Relaxed structures: CdZn5SeTe5

One point defect at a time was put into CdZn5SeTe5: Cd vacancy; O interstitial. The perfect cell has 48 atoms. Its lattice was held, and the atoms relaxed.

CdZn5SeTe5 (P3m1), relaxed in r2SCAN+D3(BJ):
{"group": "P3m1", "cell": {"a": 4.29, "c": 21.171}, "sites": [["Cd", "1c", "2/3", "1/3", 0.3399], ["Se", "1a", 0, 0, 0.3831], ["Te", "1a", 0, 0, 0.0403], ["Te", "1a", 0, 0, 0.7072], ["Te", "1c", "2/3", "1/3", 0.2069], ["Te", "1c", "2/3", "1/3", 0.5406], ["Te", "1c", "2/3", "1/3", 0.8738], ["Zn", "1a", 0, 0, 0.1648], ["Zn", "1a", 0, 0, 0.4986], ["Zn", "1a", 0, 0, 0.8316], ["Zn", "1c", "2/3", "1/3", 0.665], ["Zn", "1c", "2/3", "1/3", 0.9982]]}

A neutral Cd vacancy in CdZn5SeTe5 (P3m1), 48-atom cell, relaxed in r2SCAN:
{"group": "P3m1", "cell": {"a": 8.632, "c": 21.302}, "sites": [["Cd", "3d", 0.507, 0.014, 0.3457], ["Se", "1b", "1/3", "2/3", 0.3807], ["Se", "3d", 0.3125, 0.1563, 0.3798], ["Te", "1a", 0, 0, 0.2172], ["Te", "1a", 0, 0, 0.5394], ["Te", "1a", 0, 0, 0.8735], ["Te", "1b", "1/3", "2/3", 0.0424], ["Te", "1b", "1/3", "2/3", 0.7066], ["Te", "3d", 0.0001, 0.5, 0.8741], ["Te", "3d", 0.3326, 0.1663, 0.0416], ["Te", "3d", 0.3334, 0.1667, 0.7065], ["Te", "3d", 0.5003, 0.0006, 0.5391], ["Te", "3d", 0.5012, 0.0025, 0.2089], ["Zn", "1a", 0, 0, 0.6627], ["Zn", "1a", 0, 0, 0.9985], ["Zn", "1b", "1/3", "2/3", 0.169], ["Zn", "1b", "1/3", "2/3", 0.4942], ["Zn", "1b", "1/3", "2/3", 0.8314], ["Zn", "3d", 0.0002, 0.5001, 0.663], ["Zn", "3d", 0.0003, 0.5001, 0.9994], ["Zn", "3d", 0.3208, 0.1604, 0.1675], ["Zn", "3d", 0.3337, 0.1669, 0.8312], ["Zn", "3d", 0.3342, 0.1671, 0.4913]]}

A neutral Cd vacancy in CdZn5SeTe5 (P3m1), 48-atom cell, relaxed in PBEsol:
{"group": "P3m1", "cell": {"a": 8.562, "c": 21.126}, "sites": [["Cd", "3d", 0.5079, 0.0158, 0.3459], ["Se", "1b", "1/3", "2/3", 0.3797], ["Se", "3d", 0.3079, 0.1539, 0.3785], ["Te", "1a", 0, 0, 0.2195], ["Te", "1a", 0, 0, 0.5392], ["Te", "1a", 0, 0, 0.8735], ["Te", "1b", "1/3", "2/3", 0.043], ["Te", "1b", "1/3", "2/3", 0.7065], ["Te", "3d", 0.0001, 0.5, 0.8744], ["Te", "3d", 0.3323, 0.1662, 0.0421], ["Te", "3d", 0.3335, 0.1668, 0.7064], ["Te", "3d", 0.5005, 0.001, 0.5386], ["Te", "3d", 0.5015, 0.003, 0.2094], ["Zn", "1a", 0, 0, 0.6626], ["Zn", "1a", 0, 0, 0.9985], ["Zn", "1b", "1/3", "2/3", 0.1696], ["Zn", "1b", "1/3", "2/3", 0.4936], ["Zn", "1b", "1/3", "2/3", 0.8314], ["Zn", "3d", 0.0001, 0.5001, 0.6627], ["Zn", "3d", 0.0003, 0.5001, 0.9998], ["Zn", "3d", 0.3198, 0.1599, 0.168], ["Zn", "3d", 0.3338, 0.1669, 0.4907], ["Zn", "3d", 0.3339, 0.167, 0.8312]]}

A neutral Cd vacancy in CdZn5SeTe5 (P3m1), 48-atom cell, relaxed in r2SCAN+D3(BJ):
{"group": "P3m1", "cell": {"a": 8.58, "c": 21.171}, "sites": [["Cd", "3d", 0.5075, 0.0151, 0.3458], ["Se", "1b", "1/3", "2/3", 0.3802], ["Se", "3d", 0.3086, 0.1543, 0.379], ["Te", "1a", 0, 0, 0.219], ["Te", "1a", 0, 0, 0.5395], ["Te", "1a", 0, 0, 0.8735], ["Te", "1b", "1/3", "2/3", 0.0427], ["Te", "1b", "1/3", "2/3", 0.7065], ["Te", "3d", 0.0001, 0.5, 0.8743], ["Te", "3d", 0.3323, 0.1662, 0.0419], ["Te", "3d", 0.3336, 0.1668, 0.7065], ["Te", "3d", 0.5005, 0.001, 0.5387], ["Te", "3d", 0.5014, 0.0027, 0.2091], ["Zn", "1a", 0, 0, 0.6628], ["Zn", "1a", 0, 0, 0.9985], ["Zn", "1b", "1/3", "2/3", 0.1693], ["Zn", "1b", "1/3", "2/3", 0.4939], ["Zn", "1b", "1/3", "2/3", 0.8314], ["Zn", "3d", 0.0001, 0.5, 0.6627], ["Zn", "3d", 0.0002, 0.5001, 0.9997], ["Zn", "3d", 0.3199, 0.16, 0.1678], ["Zn", "3d", 0.3333, 0.1666, 0.4908], ["Zn", "3d", 0.3339, 0.167, 0.8312]]}

A neutral O interstitial in CdZn5SeTe5 (P3m1), 48-atom cell, relaxed in r2SCAN:
49
Lattice="-4.316 -7.4755 0 -4.316 7.4755 0 0 0 -21.3018" pbc="T T T"
Zn -2.15 1.303 -21.267
Zn -4.318 -2.431 -21.238
Zn -6.511 1.302 -21.232
Zn -4.315 5.02 -21.246
Te -4.324 -2.454 -18.594
Te -6.501 1.272 -18.589
Te -2.165 1.274 -18.614
Te -4.324 5.001 -18.601
Zn -6.479 -3.716 -17.708
Zn -2.171 -3.71 -17.705
Zn -4.328 0.037 -17.706
Zn -0.022 0.013 -17.7
Te -2.176 -3.737 -15.062
Te -4.338 -0.004 -15.059
Te -0.025 -0.013 -15.055
Te -2.175 3.724 -15.062
Zn -4.339 -2.503 -14.167
Zn -6.501 1.245 -14.178
Zn -2.18 1.234 -14.154
Zn -4.329 4.967 -14.158
Te -4.348 -2.538 -11.522
Te -6.513 1.232 -11.536
Te -2.187 1.195 -11.507
Te -4.326 4.929 -11.511
Zn -4.376 -0.042 -10.662
Zn -2.184 -3.76 -10.611
Zn -2.172 3.683 -10.588
Zn -4.327 7.422 -10.642
Se -2.185 -3.752 -8.153
Se -4.453 -0.099 -8.218
Se -4.307 7.393 -8.191
Se -2.17 3.613 -8.129
Cd -2.242 1.055 -7.407
Cd -4.37 -2.574 -7.19
Cd -6.522 1.241 -7.232
Cd -4.307 4.916 -7.234
Te -2.138 0.896 -4.571
O -5.579 -4.859 -4.489
Te -4.108 -2.12 -4.416
Te -6.641 1.332 -4.396
Te -4.22 4.826 -4.404
Zn -2.187 -3.659 -3.481
Zn -6.213 -3.425 -3.457
Zn -4.305 7.268 -3.498
Zn -4.451 0.312 -3.416
Te -4.328 -7.451 -0.861
Te -6.455 -3.672 -0.851
Te -2.17 -3.685 -0.836
Te -4.34 0.086 -0.808

A neutral O interstitial in CdZn5SeTe5 (P3m1), 48-atom cell, relaxed in PBEsol:
49
Lattice="-4.2812 -7.4152 0 -4.2812 7.4152 0 0 0 -21.1259" pbc="T T T"
Zn -4.283 -2.408 -21.062
Zn -6.459 1.293 -21.055
Zn -2.131 1.301 -21.097
Zn -4.281 4.982 -21.071
Te -2.147 1.265 -18.464
Te -4.289 -2.431 -18.44
Te -6.452 1.263 -18.433
Te -4.288 4.959 -18.447
Zn -6.424 -3.686 -17.563
Zn -2.154 -3.679 -17.559
Zn -4.293 0.041 -17.561
Zn -0.025 0.012 -17.554
Te -2.159 -3.706 -14.937
Te -4.304 -0.004 -14.934
Te -0.027 -0.016 -14.93
Te -2.158 3.691 -14.938
Zn -4.305 -2.483 -14.051
Zn -6.451 1.235 -14.065
Zn -2.163 1.223 -14.036
Zn -4.293 4.924 -14.041
Te -4.316 -2.52 -11.426
Te -6.466 1.222 -11.443
Te -2.17 1.183 -11.409
Te -4.289 4.884 -11.415
Zn -4.345 -0.042 -10.58
Zn -4.294 7.357 -10.554
Zn -2.167 -3.73 -10.525
Zn -2.154 3.649 -10.493
Se -2.167 -3.723 -8.082
Se -4.432 -0.104 -8.149
Se -4.278 7.331 -8.116
Se -2.155 3.574 -8.049
Cd -2.238 1.032 -7.339
Cd -6.477 1.232 -7.166
Cd -4.273 4.875 -7.169
Cd -4.335 -2.557 -7.134
O -5.475 -4.82 -4.464
Te -2.123 0.884 -4.532
Te -4.049 -2.075 -4.393
Te -6.617 1.331 -4.362
Te -4.173 4.766 -4.369
Zn -2.166 -3.624 -3.45
Zn -4.276 7.189 -3.466
Zn -6.133 -3.396 -3.436
Zn -4.436 0.34 -3.387
Te -4.293 -7.389 -0.853
Te -2.153 -3.654 -0.828
Te -6.403 -3.635 -0.849
Te -4.304 0.089 -0.8

A neutral O interstitial in CdZn5SeTe5 (P3m1), 48-atom cell, relaxed in r2SCAN+D3(BJ):
49
Lattice="-4.2901 -7.4307 0 -4.2901 7.4307 0 0 0 -21.1709" pbc="T T T"
Zn -4.289 -2.417 -21.109
Zn -6.471 1.295 -21.098
Zn -2.131 1.293 -21.136
Zn -4.279 4.985 -21.119
Te -4.297 -2.438 -18.481
Te -6.463 1.265 -18.473
Te -2.15 1.266 -18.5
Te -4.294 4.968 -18.49
Zn -6.437 -3.694 -17.598
Zn -2.156 -3.686 -17.597
Zn -4.302 0.038 -17.597
Zn -0.022 0.01 -17.59
Te -2.164 -3.715 -14.971
Te -4.315 -0.006 -14.966
Te -0.027 -0.016 -14.962
Te -2.164 3.699 -14.969
Zn -4.316 -2.49 -14.08
Zn -6.465 1.237 -14.092
Zn -2.17 1.224 -14.066
Zn -4.305 4.935 -14.069
Te -4.328 -2.527 -11.452
Te -6.48 1.225 -11.466
Te -2.18 1.183 -11.434
Te -4.303 4.896 -11.439
Zn -4.358 -0.046 -10.597
Zn -4.305 7.374 -10.576
Zn -2.176 -3.738 -10.544
Zn -2.163 3.656 -10.52
Se -4.444 -0.12 -8.166
Se -2.178 -3.729 -8.1
Se -2.169 3.577 -8.075
Se -4.286 7.349 -8.137
Cd -2.248 1.031 -7.363
Cd -6.485 1.234 -7.184
Cd -4.286 4.887 -7.184
Cd -4.359 -2.582 -7.129
O -5.518 -4.812 -4.505
Te -2.122 0.905 -4.544
Te -4.06 -2.074 -4.386
Te -6.612 1.336 -4.369
Te -4.18 4.791 -4.375
Zn -2.167 -3.628 -3.457
Zn -4.28 7.222 -3.476
Zn -6.144 -3.394 -3.445
Zn -4.427 0.349 -3.387
Te -4.297 -7.409 -0.855
Te -6.408 -3.656 -0.856
Te -2.152 -3.663 -0.83
Te -4.311 0.087 -0.799
